Relaxed structures: Ag2Cu2Al3

One point defect at a time was put into Ag2Cu2Al3: Al vacancy (next to 6 Al and 6 Cu); Cu vacancy (next to 6 Al and 6 Cu); Ag vacancy (next to 9 Ag and 3 Cu). The perfect cell has 28 atoms. Its lattice was held, and the atoms relaxed.

A neutral Al vacancy (next to 6 Al and 6 Cu) in Ag2Cu2Al3 (R3m), 28-atom cell, relaxed in r2SCAN:
{"group": "R3m", "cell": {"a": 5.667, "c": 45.077}, "sites": [["Ag", "3a", 0, 0, 0.6486], ["Ag", "3a", 0, 0, 0.9274], ["Ag", "9b", 0.0001, 0.5, 0.6481], ["Ag", "9b", 0.1668, 0.3336, 0.2609], ["Al", "3a", 0, 0, 0.2113], ["Al", "3a", 0, 0, 0.4946], ["Al", "9b", 0.1669, 0.3338, 0.4055], ["Al", "9b", 0.1669, 0.3338, 0.5446], ["Al", "9b", 0.167, 0.334, 0.827], ["Cu", "3a", 0, 0, 0.3632], ["Cu", "3a", 0, 0, 0.7826], ["Cu", "9b", 0.1698, 0.3396, 0.1171], ["Cu", "9b", 0.1741, 0.3482, 0.6967]]}

A neutral Al vacancy (next to 6 Al and 6 Cu) in Ag2Cu2Al3 (R3m), 28-atom cell, relaxed in PBEsol:
{"group": "R3m", "cell": {"a": 5.663, "c": 44.652}, "sites": [["Ag", "3a", 0, 0, 0.5723], ["Ag", "3a", 0, 0, 0.8512], ["Ag", "9b", 0.0004, 0.5002, 0.5721], ["Ag", "9b", 0.1667, 0.3334, 0.1855], ["Al", "3a", 0, 0, 0.0057], ["Al", "3a", 0, 0, 0.2879], ["Al", "9b", 0.0001, 0.5001, 0.288], ["Al", "9b", 0.0005, 0.5003, 0.4281], ["Al", "9b", 0.0006, 0.5003, 0.0062], ["Cu", "3a", 0, 0, 0.1373], ["Cu", "3a", 0, 0, 0.7174], ["Cu", "9b", 0.0021, 0.5011, 0.7166], ["Cu", "9b", 0.0173, 0.5087, 0.137]]}

A neutral Cu vacancy (next to 6 Al and 6 Cu) in Ag2Cu2Al3 (R3m), 28-atom cell, relaxed in r2SCAN:
{"group": "R3m", "cell": {"a": 5.667, "c": 45.077}, "sites": [["Ag", "3a", 0, 0, 0.1487], ["Ag", "3a", 0, 0, 0.4275], ["Ag", "9b", 0.1668, 0.3336, 0.7604], ["Ag", "9b", 0.167, 0.3339, 0.4812], ["Al", "3a", 0, 0, 0.5743], ["Al", "3a", 0, 0, 0.7101], ["Al", "3a", 0, 0, 0.9936], ["Al", "9b", 0.0013, 0.5007, 0.5733], ["Al", "9b", 0.007, 0.5035, 0.9931], ["Al", "9b", 0.1669, 0.3337, 0.0444], ["Cu", "3a", 0, 0, 0.8632], ["Cu", "9b", 0.1681, 0.3363, 0.6172], ["Cu", "9b", 0.1706, 0.3412, 0.1967]]}

A neutral Cu vacancy (next to 6 Al and 6 Cu) in Ag2Cu2Al3 (R3m), 28-atom cell, relaxed in PBEsol:
{"group": "R3m", "cell": {"a": 5.663, "c": 44.652}, "sites": [["Ag", "3a", 0, 0, 0.5721], ["Ag", "3a", 0, 0, 0.8515], ["Ag", "9b", 0.0001, 0.5001, 0.5726], ["Ag", "9b", 0.0007, 0.5003, 0.8522], ["Al", "3a", 0, 0, 0.0063], ["Al", "3a", 0, 0, 0.2894], ["Al", "3a", 0, 0, 0.426], ["Al", "9b", 0.0006, 0.5003, 0.2883], ["Al", "9b", 0.1668, 0.3337, 0.7602], ["Al", "9b", 0.1707, 0.3414, 0.3405], ["Cu", "3a", 0, 0, 0.1372], ["Cu", "9b", 0.0032, 0.5016, 0.7163], ["Cu", "9b", 0.0073, 0.5037, 0.1371]]}

A neutral Ag vacancy (next to 9 Ag and 3 Cu) in Ag2Cu2Al3 (R3m), 28-atom cell, relaxed in r2SCAN:
{"group": "R3m", "cell": {"a": 5.667, "c": 45.077}, "sites": [["Ag", "3a", 0, 0, 0.4278], ["Ag", "9b", 0.0004, 0.5002, 0.1479], ["Ag", "9b", 0.1673, 0.3345, 0.7617], ["Al", "3a", 0, 0, 0.5725], ["Al", "3a", 0, 0, 0.7115], ["Al", "3a", 0, 0, 0.9944], ["Al", "9b", 0.0001, 0.5001, 0.9943], ["Al", "9b", 0.001, 0.5005, 0.5721], ["Al", "9b", 0.1667, 0.3334, 0.0452], ["Cu", "3a", 0, 0, 0.2834], ["Cu", "3a", 0, 0, 0.8621], ["Cu", "9b", 0.002, 0.501, 0.8621], ["Cu", "9b", 0.167, 0.3339, 0.617]]}

A neutral Ag vacancy (next to 9 Ag and 3 Cu) in Ag2Cu2Al3 (R3m), 28-atom cell, relaxed in PBEsol:
{"group": "R3m", "cell": {"a": 5.663, "c": 44.652}, "sites": [["Ag", "3a", 0, 0, 0.5719], ["Ag", "9b", 0.0014, 0.5007, 0.5713], ["Ag", "9b", 0.1669, 0.3337, 0.1856], ["Al", "3a", 0, 0, 0.0056], ["Al", "3a", 0, 0, 0.2878], ["Al", "3a", 0, 0, 0.4282], ["Al", "9b", 0.1667, 0.3334, 0.339], ["Al", "9b", 0.1667, 0.3334, 0.6208], ["Al", "9b", 0.1671, 0.3342, 0.7614], ["Cu", "3a", 0, 0, 0.1383], ["Cu", "3a", 0, 0, 0.7167], ["Cu", "9b", 0.1668, 0.3336, 0.0498], ["Cu", "9b", 0.1697, 0.3394, 0.4718]]}
